Relaxed structures: CrB2

Shear strain was applied to CrB2 between [1-100] and [11-20]. The strain is the decrease of the right angle between them, in hundredths of a radian. Only the atoms relaxed in the strained cells.

CrB2 (P6/mmm), spin-polarized, relaxed in MS-B86bl (VASP):
{"group": "P6/mmm", "cell": {"a": 2.988, "c": 3.058}, "sites": [["B", "2d", "1/3", "2/3", 0.5], ["Cr", "1a", 0, 0, 0]]}

CrB2 (P6/mmm), +0.75% shear strain between [1-100] and [11-20], spin-polarized, relaxed in r2SCAN (our DFT code):
{"group": "P2/m", "cell": {"a": 2.971, "b": 3.056, "c": 2.981, "beta": 119.68}, "sites": [["B", "2n", 0.3333, 0.5, 0.667], ["Cr", "1a", 0, 0, 0]]}

CrB2 (P6/mmm), +0.75% shear strain between [1-100] and [11-20], spin-polarized, relaxed in PBEsol (our DFT code):
{"group": "P2/m", "cell": {"a": 2.949, "b": 2.918, "c": 2.959, "beta": 119.68}, "sites": [["B", "2n", 0.3333, 0.5, 0.6672], ["Cr", "1a", 0, 0, 0]]}

CrB2 (P6/mmm), +0.75% shear strain between [1-100] and [11-20], spin-polarized, relaxed in LDA (VASP):
{"group": "P2/m", "cell": {"a": 2.943, "b": 2.85, "c": 2.952, "beta": 119.68}, "sites": [["B", "2n", 0.3333, 0.5, 0.6671], ["Cr", "1a", 0, 0, 0]]}

CrB2 (P6/mmm), +0.75% shear strain between [1-100] and [11-20], spin-polarized, relaxed in MS-B86bl (VASP):
{"group": "P2/m", "cell": {"a": 2.979, "b": 3.058, "c": 2.988, "beta": 119.68}, "sites": [["B", "2n", 0.3333, 0.5, 0.667], ["Cr", "1a", 0, 0, 0]]}

CrB2 (P6/mmm), +0.75% shear strain between [1-100] and [11-20], spin-polarized, relaxed in LAK (VASP):
{"group": "P2/m", "cell": {"a": 2.984, "b": 3.117, "c": 2.994, "beta": 119.68}, "sites": [["B", "2n", 0.3333, 0.5, 0.667], ["Cr", "1a", 0, 0, 0]]}

CrB2 (P6/mmm), +0.75% shear strain between [1-100] and [11-20], spin-polarized, relaxed in HSE06 (our DFT code):
{"group": "P2/m", "cell": {"a": 2.974, "b": 3.092, "c": 2.984, "beta": 119.68}, "sites": [["B", "2n", 0.3333, 0.5, 0.667], ["Cr", "1a", 0, 0, 0]]}

CrB2 (P6/mmm), +0.75% shear strain between [1-100] and [11-20], spin-polarized, relaxed in HISS (our DFT code):
{"group": "P2/m", "cell": {"a": 2.963, "b": 3.105, "c": 2.973, "beta": 119.68}, "sites": [["B", "2n", 0.3333, 0.5, 0.667], ["Cr", "1a", 0, 0, 0]]}

CrB2 (P6/mmm), +1.5% shear strain between [1-100] and [11-20], spin-polarized, relaxed in r2SCAN (our DFT code):
{"group": "P2/m", "cell": {"a": 2.962, "b": 3.056, "c": 2.981, "beta": 119.35}, "sites": [["B", "2n", 0.3333, 0.5, 0.6673], ["Cr", "1a", 0, 0, 0]]}

CrB2 (P6/mmm), +1.5% shear strain between [1-100] and [11-20], spin-polarized, relaxed in PBEsol (our DFT code):
{"group": "P2/m", "cell": {"a": 2.939, "b": 2.918, "c": 2.959, "beta": 119.35}, "sites": [["B", "2n", 0.3333, 0.5, 0.6676], ["Cr", "1a", 0, 0, 0]]}

CrB2 (P6/mmm), +1.5% shear strain between [1-100] and [11-20], spin-polarized, relaxed in LDA (VASP):
{"group": "P2/m", "cell": {"a": 2.933, "b": 2.85, "c": 2.952, "beta": 119.35}, "sites": [["B", "2n", 0.3333, 0.5, 0.6676], ["Cr", "1a", 0, 0, 0]]}

CrB2 (P6/mmm), +1.5% shear strain between [1-100] and [11-20], spin-polarized, relaxed in MS-B86bl (VASP):
{"group": "P2/m", "cell": {"a": 2.969, "b": 3.058, "c": 2.988, "beta": 119.35}, "sites": [["B", "2n", 0.3333, 0.5, 0.6673], ["Cr", "1a", 0, 0, 0]]}

CrB2 (P6/mmm), +1.5% shear strain between [1-100] and [11-20], spin-polarized, relaxed in LAK (VASP):
{"group": "P2/m", "cell": {"a": 2.975, "b": 3.117, "c": 2.994, "beta": 119.35}, "sites": [["B", "2n", 0.3333, 0.5, 0.6674], ["Cr", "1a", 0, 0, 0]]}

CrB2 (P6/mmm), +1.5% shear strain between [1-100] and [11-20], spin-polarized, relaxed in HSE06 (our DFT code):
{"group": "P2/m", "cell": {"a": 2.965, "b": 3.092, "c": 2.984, "beta": 119.35}, "sites": [["B", "2n", 0.3333, 0.5, 0.6673], ["Cr", "1a", 0, 0, 0]]}

CrB2 (P6/mmm), +1.5% shear strain between [1-100] and [11-20], spin-polarized, relaxed in HISS (our DFT code):
{"group": "P2/m", "cell": {"a": 2.954, "b": 3.105, "c": 2.973, "beta": 119.35}, "sites": [["B", "2n", 0.3333, 0.5, 0.6673], ["Cr", "1a", 0, 0, 0]]}

CrB2 (P6/mmm), +2.25% shear strain between [1-100] and [11-20], spin-polarized, relaxed in r2SCAN (our DFT code):
{"group": "P2/m", "cell": {"a": 2.952, "b": 3.056, "c": 2.981, "beta": 119.03}, "sites": [["B", "2n", 0.3333, 0.5, 0.6676], ["Cr", "1a", 0, 0, 0]]}

CrB2 (P6/mmm), +2.25% shear strain between [1-100] and [11-20], spin-polarized, relaxed in MS-B86bl (VASP):
{"group": "P2/m", "cell": {"a": 2.959, "b": 3.058, "c": 2.989, "beta": 119.03}, "sites": [["B", "2n", 0.3333, 0.5, 0.6676], ["Cr", "1a", 0, 0, 0]]}

CrB2 (P6/mmm), +2.25% shear strain between [1-100] and [11-20], spin-polarized, relaxed in LAK (VASP):
{"group": "P2/m", "cell": {"a": 2.965, "b": 3.117, "c": 2.994, "beta": 119.03}, "sites": [["B", "2n", 0.3333, 0.5, 0.6677], ["Cr", "1a", 0, 0, 0]]}

CrB2 (P6/mmm), +2.25% shear strain between [1-100] and [11-20], spin-polarized, relaxed in HSE06 (our DFT code):
{"group": "P2/m", "cell": {"a": 2.955, "b": 3.092, "c": 2.984, "beta": 119.03}, "sites": [["B", "2n", 0.3333, 0.5, 0.6677], ["Cr", "1a", 0, 0, 0]]}

CrB2 (P6/mmm), +2.25% shear strain between [1-100] and [11-20], spin-polarized, relaxed in HISS (our DFT code):
{"group": "P2/m", "cell": {"a": 2.944, "b": 3.105, "c": 2.973, "beta": 119.03}, "sites": [["B", "2n", 0.3333, 0.5, 0.6676], ["Cr", "1a", 0, 0, 0]]}
